Relaxed structures: TaNbCN

The amount of O in TaNbCN was varied, by putting it in place of one N atom in cells of 28 and 16 atoms. In each cell the atoms and the lattice relaxed.

O substituting for N in TaNbCN (R3m), 14.3% O, relaxed in PBEsol (VASP):
{"group": "R3", "cell": {"a": 8.276, "c": 15.417}, "sites": [["C", "3a", 0, 0, 0.5024], ["C", "9b", 0.0494, 0.8119, 0.1652], ["C", "9b", 0.146, 0.4296, 0.5036], ["N", "9b", 0.0485, 0.8086, 0.6647], ["N", "9b", 0.143, 0.4275, 0.9974], ["Nb", "3a", 0, 0, 0.7571], ["Nb", "9b", 0.0477, 0.8121, 0.4227], ["Nb", "9b", 0.133, 0.4168, 0.7585], ["O", "3a", 0, 0, 0.9963], ["Ta", "3a", 0, 0, 0.2433], ["Ta", "9b", 0.0486, 0.8008, 0.9096], ["Ta", "9b", 0.1435, 0.4289, 0.2453]]}

O substituting for N in TaNbCN (R3m), 25% O, relaxed in PBEsol (VASP):
{"group": "R3m", "cell": {"a": 6.266, "c": 15.429}, "sites": [["C", "3a", 0, 0, 0.4992], ["C", "9b", 0.1668, 0.3336, 0.8319], ["N", "9b", 0.0004, 0.5002, 0.0023], ["Nb", "3a", 0, 0, 0.2429], ["Nb", "9b", 0.0077, 0.5038, 0.2411], ["O", "3a", 0, 0, 0.0046], ["Ta", "3a", 0, 0, 0.756], ["Ta", "9b", 0.1705, 0.3409, 0.0905]]}
